Relaxed structures: Cu2Al

In Cu2Al, every Cu atom was replaced by Ru. Each began in the structure of Cu2Al, and the atoms and the lattice relaxed within its symmetry.

Cu2Al (P-3m1), relaxed in PBEsol:
{"group": "P-3m1", "cell": {"a": 4.108, "c": 5.033}, "sites": [["Al", "2d", "1/3", "2/3", 0.686], ["Cu", "1a", 0, 0, 0], ["Cu", "1b", 0, 0, 0.5], ["Cu", "2d", "1/3", "2/3", 0.1799]]}

Cu2Al (P-3m1), relaxed in HISS:
{"group": "P-3m1", "cell": {"a": 4.141, "c": 5.089}, "sites": [["Al", "2d", "1/3", "2/3", 0.6815], ["Cu", "1a", 0, 0, 0], ["Cu", "1b", 0, 0, 0.5], ["Cu", "2d", "1/3", "2/3", 0.1774]]}

Ru2Al (P-3m1), spin-polarized, not the ground state, relaxed in PBEsol:
{"group": "P-3m1", "cell": {"a": 4.245, "c": 5.193}, "sites": [["Al", "2d", "1/3", "2/3", 0.6635], ["Ru", "1a", 0, 0, 0], ["Ru", "1b", 0, 0, 0.5], ["Ru", "2d", "1/3", "2/3", 0.1625]]}

Ru2Al (P-3m1), spin-polarized, not the ground state, relaxed in HSE06:
{"group": "P-3m1", "cell": {"a": 4.242, "c": 5.197}, "sites": [["Al", "2d", "1/3", "2/3", 0.6603], ["Ru", "1a", 0, 0, 0], ["Ru", "1b", 0, 0, 0.5], ["Ru", "2d", "1/3", "2/3", 0.1604]]}

Ru2Al (P-3m1), spin-polarized, not the ground state, relaxed in HISS:
{"group": "P-3m1", "cell": {"a": 4.227, "c": 5.181}, "sites": [["Al", "2d", "1/3", "2/3", 0.6596], ["Ru", "1a", 0, 0, 0], ["Ru", "1b", 0, 0, 0.5], ["Ru", "2d", "1/3", "2/3", 0.1602]]}

Ru2Al (P-3m1), held on the lattice of Cu2Al, spin-polarized, relaxed in PBEsol:
{"group": "P-3m1", "cell": {"a": 4.108, "c": 5.033}, "sites": [["Al", "2d", "1/3", "2/3", 0.6631], ["Ru", "1a", 0, 0, 0], ["Ru", "1b", 0, 0, 0.5], ["Ru", "2d", "1/3", "2/3", 0.1653]]}

Ru2Al (P-3m1), held on the lattice of Cu2Al, spin-polarized, relaxed in HSE06:
{"group": "P-3m1", "cell": {"a": 4.153, "c": 5.102}, "sites": [["Al", "2d", "1/3", "2/3", 0.66], ["Ru", "1a", 0, 0, 0], ["Ru", "1b", 0, 0, 0.5], ["Ru", "2d", "1/3", "2/3", 0.1618]]}

Ru2Al (P-3m1), held on the lattice of Cu2Al, spin-polarized, relaxed in HISS:
{"group": "P-3m1", "cell": {"a": 4.142, "c": 5.088}, "sites": [["Al", "2d", "1/3", "2/3", 0.6592], ["Ru", "1a", 0, 0, 0], ["Ru", "1b", 0, 0, 0.5], ["Ru", "2d", "1/3", "2/3", 0.1615]]}
